Computed properties of SrSiV2O8 (P-3m1)

SrSiV2O8 was built from SrGeV2O8 (P-3) by replacing Ge by Si.

VASP relaxed the cell in r2SCAN, with PBE PAW potentials (O, Si, V_sv, Sr_sv), a 520 eV cutoff, Gaussian smearing of 0.02 eV. That geometry also served for the hybrid HSE06 (VASP). A copy was also relaxed with PBEsol (VASP) and the machine-learned potential PET-MAD-S 1.6+D3(BJ).

Computing times, on virtual CPUs of a shared AMD EPYC server
Method | k-points | One run
r2SCAN (VASP) | 6×6×4 | not given
r2SCAN (GPAW) | 6×6×4 | 7 min on 6 CPUs
PBEsol (VASP) | 6×6×4 | not given
MVS (VASP) | 6×6×4 | not given
HSEsol (VASP) | 3×3×2 | not given
HSE06 (VASP) | 3×3×2 | not given
HSE06+BSE (VASP) | 5×5×4 | not given
PET-MAD-S 1.6+D3(BJ) | n/a | under 1 s on 1 CPU
One run is the wall time to compute the 12-atom cell from scratch, at fixed geometry with those k-points, plus any analysis of its bands, orbitals and charges, which differs between methods. The time of a method with +BSE in its name includes its semilocal bands and screening, but not the run whose gap it borrows.

A review of the runs doubts the band gap, as the cell's symmetry or starting geometry may have kept it from a lower structure.

The crystal is trigonal (P-3m1). Its primitive cell in POSCAR format:
SrSiV2O8
1.0
5.2958 0 0
-2.6479 4.5863 0
0 0 6.6094
O V Si Sr
8 2 1 1
Direct
0.3333 0.6667 0.0124
0.6667 0.3333 0.9876
0.1534 0.3068 0.339
0.8466 0.6932 0.661
0.6932 0.8466 0.339
0.3068 0.1534 0.661
0.1534 0.8466 0.339
0.8466 0.1534 0.661
0.3333 0.6667 0.2625
0.6667 0.3333 0.7375
0 0 0.5
0 0 0

At 0 K, PET-MAD-S 1.6+D3(BJ) finds it unstable, with imaginary vibration at the zone centre (down to 77i cm⁻¹).

Property | Method and value
Band gap (eV) | r2SCAN gives 3.30, HSE06 gives 4.47, PBEsol gives 2.95
Formation energy (eV/atom) | r2SCAN gives −2.851, PBEsol gives −2.700
Volume per atom (Å³) | r2SCAN gives 13.38, PBEsol gives 13.30, PET-MAD-S 1.6+D3(BJ) gives 13.19
Bulk modulus (GPa) | PET-MAD-S 1.6+D3(BJ) gives 93

In r2SCAN the gap is nearly direct; the valence edge is mainly O p; the conduction edge is mainly V d. mBJ in the program VASP has no result, as it failed a test of convergence. Excitons were added by the Bethe-Salpeter equation (HSE06+BSE, in VASP), on r2SCAN bands moved rigidly to the gap of HSE06. In tests, such excitons' binding energies lay 10 to 90% above those of published calculations. The ions are held still. In a polar crystal their screening weakens the real binding, at times severalfold if it is well under 1 eV. The equation's k-mesh and limited bands can put its refractive index 5% off, or 10% near the absorption edge. HSE06's gap is often 1 to 3 eV too narrow in a wide-gap crystal, and about 1 eV in a thin film, which puts the excitons too low by as much, and an index up to 15% too high. In HSE06+BSE, the lowest direct exciton's binding energy is 1.70 eV, the lowest bright exciton's energy is 3.24 eV and the mean refractive index at 589 nm is 2.00. The binding energy counts from the smallest direct gap, and that exciton is dark or weak.